Ta7Fe6B8 (P6/m)

The starting structure is that of Ta7Ru6B8 (P6/m), with Ru replaced by Fe.

Method
VASP relaxed the atoms and the lattice in PBE, with PBE PAW potentials (B, Fe_pv, Ta_pv), a 520 eV cutoff, Gaussian smearing of 0.1 eV and 4×4×8 k-points along the computed cell's own vectors. The spins are collinear and spin–orbit coupling is left out, so no moment has an orbital part. An atom's moment is the part within a sphere round it, so the atoms' moments needn't add up to the cell's. In a test, such moments on V to Ni lay typically 0.2 to 0.4 μB from measured ordered moments. In a test, a search of spin orders like the one below ended with antiparallel spins for three in four known antiferromagnets, and with parallel ones for seven in eight ferromagnets.

Computing times, on virtual CPUs of a shared server
Method | k-points | Work | Runs | Total CPU time
PBE (VASP) | 4×4×8 | 1 cell of 21 atoms, relaxed | 6 | 4.8 h
A total includes any relaxation, mostly from another method's geometry, and further runs for band edges, spin states, other properties or references, whose cells and meshes can differ.

The PBE formation energy is against the pure elements, each relaxed by the same method, and has no fitted corrections. In a test on known compounds, such values lay typically 0.05 eV per atom from measured enthalpies, and over 0.18 in one case of ten. It doesn't show whether the crystal is stable against other compounds.

Structure
The crystal is hexagonal (P6/m). Its 21-atom cell in extended XYZ format, in Å:
21
Lattice="9.0561 0 0 -4.5281 7.8428 0 0 0 3.1889" pbc="T T T"
B 0 5.229 0
B 4.528 2.614 0
B 4.916 6.037 1.594
B 1.37 1.239 1.594
B 7.298 0.567 1.594
B -0.388 1.806 1.594
B 3.158 6.603 1.594
B -2.77 7.276 1.594
Fe 5.393 3.792 1.594
Fe 3.076 2.774 1.594
Fe 5.116 1.277 1.594
Fe -0.865 4.051 1.594
Fe 1.452 5.069 1.594
Fe -0.587 6.566 1.594
Ta 0 0 0
Ta 1.491 7.192 0
Ta -2.446 5.538 0
Ta 0.955 2.956 0
Ta 3.037 0.651 0
Ta 6.974 2.305 0
Ta 3.573 4.887 0

Spin moments in μB, in the same order of atoms:
PBE: 0.00 0.00 0.00 0.00 0.01 0.00 0.00 −0.01 0.81 0.82 −0.98 −0.81 −0.82 0.98 0.00 0.00 0.00 0.00 0.00 0.00 0.00

Results
Net spin moment of the 21-atom cell: PBE gives 0.00 μB
Formation energy: PBE gives −0.635 eV/atom
Volume: PBE gives 10.79 Å³ per atom

In PBE the state given has antiparallel spins that cancel, and no gap or one of under 0.1 eV. Its spins started with sizes of 3 μB on Fe. The crystal was first relaxed from a start with parallel spins, and two other patterns of signs were then tried at that geometry. The lower lay 24 meV per atom of Fe below the first state, so it was relaxed in its turn and is the one given. The first had parallel spins, with a net moment of 2.87 μB for this cell. An order that wasn't tried may lie lower. The relaxation kept the symmetry of the atoms and their starting spins. Any distortions of under 0.02 Å were then averaged out.